NbWV2Si4 (Pmm2)

NbWV2Si4 was derived from HfZrTi2Si4 (Pmm2; itself made from TiSi by substitution) by replacing Ti by V, then replacing Hf by Nb, then replacing Zr by W.

The geometry is from PBEsol (VASP, 500 eV cutoff) under symmetry constraints.

Computing times, on virtual CPUs of a shared server
Method | k-points | One run
PBEsol (VASP) | 10×5×7 | not given
r2SCAN (GPAW) | 10×5×7 | 11 min on 2 CPUs
One run is the wall time to compute the 8-atom cell from scratch, at fixed geometry with those k-points, plus any analysis of its bands, orbitals and charges, which differs between methods.

The cell's proportions changed by 26% as it relaxed. The density of states is a broadened average over interpolated bands, and can be 20% or more from the value at the Fermi level itself.

Orthorhombic, Pmm2 (No. 25), with a = 3.066 Å, b = 7.802 Å, c = 4.677 Å
Si 2g (0, 0.243, 0.625), 2h (1/2, 0.251, 0.115)
V 1b (0, 1/2, 0.981), 1c (1/2, 0, 0.477)
W 1a (0, 0, 0.983)
Nb 1d (1/2, 1/2, 0.485)

Formation energy (eV/atom): PBEsol gives −0.321
Volume per atom (Å³): PBEsol gives 13.99
Density of states at E_F (states/eV per atom): PBEsol gives 0.57

It has no band gap in PBEsol, and the states at the Fermi level are mainly V d. The machine-learned potential SevenNet-0 has no result, as it relaxes the parent to another structure.